Cd3RhCrO6 (R-3c)

The starting structure is that of Ca3CoRhO6 (R-3c), with Co replaced by Cr, and Ca replaced by Cd.

VASP relaxed the atoms and the lattice in PBE+U, with PBE PAW potentials (O, Cr_pv, Rh_pv, Cd), a 520 eV cutoff, Gaussian smearing of 0.05 eV, U = 3.7 eV on Cr d and 4×4×4 k-points along the computed cell's own vectors. r2SCAN was run once at that geometry, with no U, from the same starting spins. Its potential for Cr has the 3p shell in the core. The spins are collinear and spin–orbit coupling is left out, so no moment has an orbital part. An atom's moment is the part within a sphere round it, so the atoms' moments needn't add up to the cell's. In a test, such moments on V to Ni lay typically 0.2 to 0.4 μB from measured ordered moments. In a test, a search of spin orders like the one below ended with antiparallel spins for three in four known antiferromagnets, and with parallel ones for seven in eight ferromagnets.

Computing times, on virtual CPUs of a shared Intel Xeon server
Method | k-points | Work | Runs | Total CPU time
PBE+U (VASP) | 4×4×4 | 1 cell of 22 atoms, relaxed | 5 | 84 min
r2SCAN (VASP) | 4×4×4 | 1 cell of 22 atoms, fixed geometry | 1 | 35 min
A total includes any relaxation, mostly from another method's geometry, and further runs for band edges, spin states, other properties or references, whose cells and meshes can differ.

The PBE+U formation energy is against the pure elements, each relaxed by the same method but with no U on Cr. It includes the fitted corrections of Wang et al. (2021) that the Materials Project uses: −0.687 eV for each O and −1.999 eV for each Cr. In a test on known compounds, such values lay typically 0.05 eV per atom from measured enthalpies, and over 0.18 in one case of ten. It doesn't show whether the crystal is stable against other compounds.

The crystal is trigonal (R-3c). Its 22-atom cell in POSCAR format:
Cd3RhCrO6
1.0
4.9449 2.8549 3.535
-4.9449 2.8549 3.535
0 -5.7099 3.535
O Cr Rh Cd
12 2 2 6
Direct
0.4719 0.4633 0.1955
0.1955 0.4719 0.4633
0.4633 0.1955 0.4719
0.9719 0.6955 0.9633
0.9633 0.9719 0.6955
0.6955 0.9633 0.9719
0.5281 0.5367 0.8045
0.8045 0.5281 0.5367
0.5367 0.8045 0.5281
0.0281 0.3045 0.0367
0.0367 0.0281 0.3045
0.3045 0.0367 0.0281
0.25 0.25 0.25
0.75 0.75 0.75
0.5 0.5 0.5
0 0 0
0.5707 0.25 0.9293
0.9293 0.5707 0.25
0.25 0.9293 0.5707
0.0707 0.4293 0.75
0.75 0.0707 0.4293
0.4293 0.75 0.0707

Spin moments in μB, in the same order of atoms:
PBE+U: −0.02 −0.02 −0.02 0.02 0.02 0.02 0.02 0.02 0.02 −0.02 −0.02 −0.02 2.93 −2.93 0.00 0.00 0.00 0.00 0.00 0.00 0.00 0.00
r2SCAN: −0.01 −0.01 −0.01 0.01 0.01 0.01 0.01 0.01 0.01 −0.01 −0.01 −0.01 2.85 −2.85 0.00 0.00 0.00 0.00 0.00 0.00 0.00 0.00

Property | Method and value
Net spin moment of the 22-atom cell | PBE+U gives 0.00 μB, r2SCAN gives 0.00 μB
Formation energy | PBE+U gives −1.435 eV/atom
Volume | PBE+U gives 13.61 Å³ per atom

In PBE+U the state given has antiparallel spins that cancel, and a gap at the computed k-points. Its spins started with sizes of 4 μB on Cr. The crystal was first relaxed from a start with parallel spins, and one other pattern of signs was then tried at that geometry. That lay 5 meV per atom of Cr below the first state, so it was relaxed in its turn and is the one given. The first had parallel spins, with a net moment of 5.97 μB for this cell. So small a difference leaves the true order open. The relaxation kept the symmetry of the atoms and their starting spins. Any distortions of under 0.02 Å were then averaged out.